Relaxed structures: CrMoB

In CrMoB, a fraction x of the Cr atoms was replaced by Ni. Every composition used one cell of 24 atoms with 8 of these sites, and the atoms and the lattice relaxed.

CrMoB (P4/nbm), relaxed in r2SCAN:
{"group": "P4/nbm", "origin": 2, "cell": {"a": 5.325, "c": 9.077}, "sites": [["B", "2a", 0.25, 0.25, 0], ["B", "2b", 0.25, 0.25, 0.5], ["B", "4g", 0.25, 0.25, 0.214], ["Cr", "8m", 0.0835, 0.5835, 0.1129], ["Mo", "8m", 0.0788, 0.5788, 0.6374]]}

CrMoB (P4/nbm), relaxed in PBEsol:
{"group": "P4/nbm", "origin": 2, "cell": {"a": 5.297, "c": 9.041}, "sites": [["B", "2a", 0.25, 0.25, 0], ["B", "2b", 0.25, 0.25, 0.5], ["B", "4g", 0.25, 0.25, 0.2144], ["Cr", "8m", 0.0845, 0.5845, 0.1132], ["Mo", "8m", 0.079, 0.579, 0.6373]]}

Cr7NiMo8B8 (Cm), relaxed in PBEsol:
{"group": "Cm", "cell": {"a": 7.508, "b": 7.487, "c": 8.997, "beta": 90.05}, "sites": [["B", "4b", 0.2483, 0.2503, 0.6252], ["B", "4b", 0.2492, 0.2495, 0.3378], ["B", "4b", 0.2506, 0.247, 0.1254], ["B", "4b", 0.2513, 0.2478, 0.911], ["Cr", "2a", 0.1596, 0, 0.24], ["Cr", "2a", 0.1735, 0.5, 0.0116], ["Cr", "2a", 0.3329, 0.5, 0.2388], ["Cr", "4b", 0.0001, 0.336, 0.2367], ["Cr", "4b", 0.002, 0.161, 0.0128], ["Mo", "2a", 0.1683, 0.5, 0.487], ["Mo", "2a", 0.1706, 0, 0.7625], ["Mo", "2a", 0.3258, 0, 0.4884], ["Mo", "2a", 0.3291, 0.5, 0.7608], ["Mo", "4b", 0.4984, 0.3278, 0.4869], ["Mo", "4b", 0.4997, 0.1698, 0.764], ["Ni", "2a", 0.3406, 0, 0.0109]]}

CrNiMo2B2 (Pnc2), relaxed in PBEsol:
{"group": "Pnc2", "cell": {"a": 8.847, "b": 5.306, "c": 5.34}, "sites": [["B", "2a", 0, 0, 0], ["B", "2b", 0.5, 0, 0.9946], ["B", "4c", 0.2101, 0.0072, 0.0021], ["Cr", "4c", 0.1183, 0.6626, 0.1661], ["Mo", "4c", 0.3612, 0.6696, 0.8258], ["Mo", "4c", 0.3612, 0.1682, 0.6685], ["Ni", "4c", 0.1122, 0.1592, 0.3402]]}

CrNi3Mo4B4 (Aem2), relaxed in PBEsol:
{"group": "Aem2", "cell": {"a": 8.92, "b": 7.483, "c": 7.466}, "sites": [["B", "4a", 0, 0, 0.4979], ["B", "4b", 0.5, 0, 0.0004], ["B", "8d", 0.2077, 0.0024, 0.0003], ["Cr", "4c", 0.1204, 0.25, 0.4106], ["Mo", "4c", 0.3614, 0.25, 0.5824], ["Mo", "4c", 0.3622, 0.25, 0.9212], ["Mo", "8d", 0.3628, 0.0791, 0.2517], ["Ni", "4c", 0.1121, 0.25, 0.0871], ["Ni", "8d", 0.1146, 0.0863, 0.7482]]}

NiMoB (P4/nbm), relaxed in PBEsol:
{"group": "P4/nbm", "origin": 2, "cell": {"a": 5.251, "c": 8.983}, "sites": [["B", "2a", 0.25, 0.25, 0], ["B", "2b", 0.25, 0.25, 0.5], ["B", "4g", 0.25, 0.25, 0.2088], ["Mo", "8m", 0.0821, 0.5821, 0.6374], ["Ni", "8m", 0.0829, 0.5829, 0.115]]}
